Relaxed structures: NbMo5Pt2

In NbMo5Pt2, one Pt atom in 8 was replaced by Zn or Pd. All runs used one cell of 32 atoms, in which the atoms and the lattice relaxed.

NbMo5Pt2 (P-4m2), relaxed in r2SCAN+SOC:
{"group": "P-4m2", "cell": {"a": 5.01, "c": 5.025}, "sites": [["Mo", "1d", 0, 0, 0.5], ["Mo", "4k", 0.2496, 0.5, 0.7372], ["Nb", "1a", 0, 0, 0], ["Pt", "2g", 0, 0.5, 0.2393]]}

NbMo5Pt2 (P-4m2), relaxed in HSEsol:
{"group": "P-4m2", "cell": {"a": 4.946, "c": 5.002}, "sites": [["Mo", "1d", 0, 0, 0.5], ["Mo", "4k", 0.248, 0.5, 0.7264], ["Nb", "1a", 0, 0, 0], ["Pt", "2g", 0, 0.5, 0.2267]]}

NbMo5Pt2 (P-4m2), relaxed in HSE06:
{"group": "P-4m2", "cell": {"a": 4.974, "c": 5.044}, "sites": [["Mo", "1d", 0, 0, 0.5], ["Mo", "4k", 0.2467, 0.5, 0.7249], ["Nb", "1a", 0, 0, 0], ["Pt", "2g", 0, 0.5, 0.2249]]}

Zn substituting for Pt in NbMo5Pt2 (P-4m2), 1 in 8, relaxed in r2SCAN:
{"group": "Imm2", "cell": {"a": 10.009, "b": 10.01, "c": 10.032}, "sites": [["Mo", "4c", 0.2464, 0, 0.9991], ["Mo", "4c", 0.2496, 0, 0.5001], ["Mo", "4d", 0, 0.1238, 0.6266], ["Mo", "4d", 0, 0.124, 0.1185], ["Mo", "4d", 0, 0.375, 0.1195], ["Mo", "4d", 0, 0.3753, 0.6176], ["Mo", "8e", 0.1244, 0.246, 0.8774], ["Mo", "8e", 0.1245, 0.2494, 0.3817], ["Nb", "4c", 0.2483, 0.5, 0.7502], ["Nb", "4c", 0.2494, 0, 0.7501], ["Pt", "2a", 0, 0, 0.3716], ["Pt", "2b", 0, 0.5, 0.3705], ["Pt", "2b", 0, 0.5, 0.8717], ["Pt", "8e", 0.2484, 0.2489, 0.1281], ["Zn", "2a", 0, 0, 0.8741]]}

Zn substituting for Pt in NbMo5Pt2 (P-4m2), 1 in 8, relaxed in PBEsol:
{"group": "Imm2", "cell": {"a": 9.951, "b": 9.954, "c": 9.963}, "sites": [["Mo", "4c", 0.2471, 0, 0.9991], ["Mo", "4c", 0.2494, 0.5, 0.0001], ["Mo", "4d", 0, 0.124, 0.6264], ["Mo", "4d", 0, 0.124, 0.1197], ["Mo", "4d", 0, 0.3749, 0.1209], ["Mo", "4d", 0, 0.3751, 0.6196], ["Mo", "8e", 0.1243, 0.2466, 0.8772], ["Mo", "8e", 0.1246, 0.2494, 0.3797], ["Nb", "4c", 0.2494, 0, 0.7502], ["Nb", "4c", 0.2494, 0.5, 0.75], ["Pt", "2a", 0, 0, 0.3739], ["Pt", "2b", 0, 0.5, 0.3724], ["Pt", "2b", 0, 0.5, 0.8724], ["Pt", "8e", 0.2492, 0.2493, 0.1267], ["Zn", "2a", 0, 0, 0.8745]]}

Zn substituting for Pt in NbMo5Pt2 (P-4m2), 1 in 8, relaxed in r2SCAN+SOC:
{"group": "Imm2", "cell": {"a": 10.008, "b": 10.009, "c": 10.028}, "sites": [["Mo", "4c", 0.124, 0, 0.6236], ["Mo", "4c", 0.1241, 0, 0.1317], ["Mo", "4c", 0.1248, 0.5, 0.1318], ["Mo", "4c", 0.125, 0.5, 0.6302], ["Mo", "4d", 0, 0.2464, 0.2509], ["Mo", "4d", 0, 0.2492, 0.75], ["Mo", "8e", 0.2461, 0.1244, 0.3726], ["Mo", "8e", 0.2493, 0.1247, 0.8682], ["Nb", "4d", 0, 0.2493, 0.5001], ["Nb", "4d", 0, 0.252, 0.9999], ["Pt", "2a", 0, 0, 0.8792], ["Pt", "2b", 0, 0.5, 0.3793], ["Pt", "2b", 0, 0.5, 0.8779], ["Pt", "8e", 0.2489, 0.2483, 0.1219], ["Zn", "2a", 0, 0, 0.3761]]}

Zn substituting for Pt in NbMo5Pt2 (P-4m2), 1 in 8, relaxed in HSEsol:
{"group": "Imm2", "cell": {"a": 9.89, "b": 9.905, "c": 9.952}, "sites": [["Mo", "4c", 0.2434, 0, 0.5003], ["Mo", "4c", 0.2441, 0, 0.9994], ["Mo", "4d", 0, 0.1224, 0.6249], ["Mo", "4d", 0, 0.1245, 0.1167], ["Mo", "4d", 0, 0.3747, 0.1147], ["Mo", "4d", 0, 0.3761, 0.6134], ["Mo", "8e", 0.1245, 0.2492, 0.3885], ["Mo", "8e", 0.1246, 0.2462, 0.8769], ["Nb", "4c", 0.2427, 0.5, 0.7508], ["Nb", "4c", 0.2482, 0.5, 0.2496], ["Pt", "2a", 0, 0, 0.3597], ["Pt", "2b", 0, 0.5, 0.3663], ["Pt", "2b", 0, 0.5, 0.8729], ["Pt", "8e", 0.2456, 0.248, 0.1318], ["Zn", "2a", 0, 0, 0.8727]]}

Zn substituting for Pt in NbMo5Pt2 (P-4m2), 1 in 8, relaxed in HSE06:
{"group": "Imm2", "cell": {"a": 9.951, "b": 9.961, "c": 10.021}, "sites": [["Mo", "4c", 0.2435, 0, 0.5002], ["Mo", "4c", 0.2442, 0, 0.9995], ["Mo", "4d", 0, 0.1219, 0.6249], ["Mo", "4d", 0, 0.1247, 0.1168], ["Mo", "4d", 0, 0.3747, 0.1134], ["Mo", "4d", 0, 0.3762, 0.6126], ["Mo", "8e", 0.1247, 0.2491, 0.3891], ["Mo", "8e", 0.1249, 0.2461, 0.8774], ["Nb", "4c", 0.2428, 0.5, 0.7507], ["Nb", "4c", 0.2479, 0.5, 0.2494], ["Pt", "2a", 0, 0, 0.359], ["Pt", "2b", 0, 0.5, 0.3652], ["Pt", "2b", 0, 0.5, 0.8717], ["Pt", "8e", 0.2455, 0.2479, 0.1325], ["Zn", "2a", 0, 0, 0.8728]]}

Pd substituting for Pt in NbMo5Pt2 (P-4m2), 1 in 8, relaxed in r2SCAN:
{"group": "Imm2", "cell": {"a": 10.018, "b": 10.02, "c": 10.048}, "sites": [["Mo", "4c", 0.2495, 0, 0.9999], ["Mo", "4c", 0.2496, 0, 0.5002], ["Mo", "4d", 0, 0.1246, 0.6198], ["Mo", "4d", 0, 0.1247, 0.1186], ["Mo", "4d", 0, 0.375, 0.6193], ["Mo", "4d", 0, 0.3753, 0.1199], ["Mo", "8e", 0.125, 0.2495, 0.8802], ["Mo", "8e", 0.1252, 0.25, 0.3808], ["Nb", "4c", 0.2494, 0.5, 0.75], ["Nb", "4c", 0.25, 0, 0.7501], ["Pd", "2a", 0, 0, 0.8708], ["Pt", "2a", 0, 0, 0.3699], ["Pt", "2b", 0, 0.5, 0.3711], ["Pt", "2b", 0, 0.5, 0.8712], ["Pt", "8e", 0.2497, 0.2496, 0.1292]]}

Pd substituting for Pt in NbMo5Pt2 (P-4m2), 1 in 8, relaxed in PBEsol:
{"group": "Imm2", "cell": {"a": 9.961, "b": 9.963, "c": 9.977}, "sites": [["Mo", "4c", 0.2497, 0, 0.9999], ["Mo", "4c", 0.2499, 0, 0.5002], ["Mo", "4d", 0, 0.1247, 0.6211], ["Mo", "4d", 0, 0.1248, 0.1202], ["Mo", "4d", 0, 0.3749, 0.6208], ["Mo", "4d", 0, 0.3751, 0.1212], ["Mo", "8e", 0.1248, 0.2496, 0.879], ["Mo", "8e", 0.1251, 0.25, 0.3792], ["Nb", "4c", 0.2497, 0, 0.7502], ["Nb", "4c", 0.2498, 0.5, 0.75], ["Pd", "2a", 0, 0, 0.8725], ["Pt", "2a", 0, 0, 0.372], ["Pt", "2b", 0, 0.5, 0.3727], ["Pt", "2b", 0, 0.5, 0.8726], ["Pt", "8e", 0.2499, 0.2498, 0.1275]]}

Pd substituting for Pt in NbMo5Pt2 (P-4m2), 1 in 8, relaxed in r2SCAN+SOC:
{"group": "Imm2", "cell": {"a": 10.017, "b": 10.018, "c": 10.047}, "sites": [["Mo", "4c", 0.2496, 0, 0.5002], ["Mo", "4c", 0.2496, 0, 0.9999], ["Mo", "4d", 0, 0.1247, 0.619], ["Mo", "4d", 0, 0.1247, 0.1181], ["Mo", "4d", 0, 0.375, 0.6188], ["Mo", "4d", 0, 0.3753, 0.1193], ["Mo", "8e", 0.125, 0.2497, 0.8808], ["Mo", "8e", 0.1253, 0.2499, 0.3816], ["Nb", "4c", 0.2493, 0.5, 0.75], ["Nb", "4c", 0.2499, 0.5, 0.25], ["Pd", "2a", 0, 0, 0.8699], ["Pt", "2a", 0, 0, 0.3689], ["Pt", "2b", 0, 0.5, 0.3703], ["Pt", "2b", 0, 0.5, 0.8703], ["Pt", "8e", 0.2497, 0.2496, 0.1301]]}

Pd substituting for Pt in NbMo5Pt2 (P-4m2), 1 in 8, relaxed in HSEsol:
{"group": "Imm2", "cell": {"a": 9.891, "b": 9.892, "c": 9.997}, "sites": [["Mo", "4c", 0.1236, 0, 0.6358], ["Mo", "4c", 0.1238, 0.5, 0.6367], ["Mo", "4c", 0.1239, 0, 0.1369], ["Mo", "4c", 0.1245, 0.5, 0.1371], ["Mo", "4d", 0, 0.2488, 0.7498], ["Mo", "4d", 0, 0.2488, 0.2502], ["Mo", "8e", 0.2495, 0.1258, 0.3644], ["Mo", "8e", 0.2499, 0.1261, 0.8626], ["Nb", "4d", 0, 0.2513, 0.5], ["Nb", "4d", 0, 0.2518, 0], ["Pd", "2a", 0, 0, 0.3864], ["Pt", "2a", 0, 0, 0.888], ["Pt", "2b", 0, 0.5, 0.3856], ["Pt", "2b", 0, 0.5, 0.8852], ["Pt", "8e", 0.2494, 0.2493, 0.1136]]}

Pd substituting for Pt in NbMo5Pt2 (P-4m2), 1 in 8, relaxed in HSE06:
{"group": "Imm2", "cell": {"a": 9.946, "b": 9.948, "c": 10.081}, "sites": [["Mo", "4c", 0.123, 0, 0.6368], ["Mo", "4c", 0.1232, 0.5, 0.6375], ["Mo", "4c", 0.1233, 0, 0.1376], ["Mo", "4c", 0.1239, 0.5, 0.1379], ["Mo", "4d", 0, 0.2487, 0.2501], ["Mo", "4d", 0, 0.2489, 0.7498], ["Mo", "8e", 0.2496, 0.1265, 0.3635], ["Mo", "8e", 0.2498, 0.1269, 0.8618], ["Nb", "4d", 0, 0.2516, 0.5], ["Nb", "4d", 0, 0.2518, 0], ["Pd", "2a", 0, 0, 0.3875], ["Pt", "2a", 0, 0, 0.8888], ["Pt", "2b", 0, 0.5, 0.3863], ["Pt", "2b", 0, 0.5, 0.8864], ["Pt", "8e", 0.2496, 0.2494, 0.1127]]}
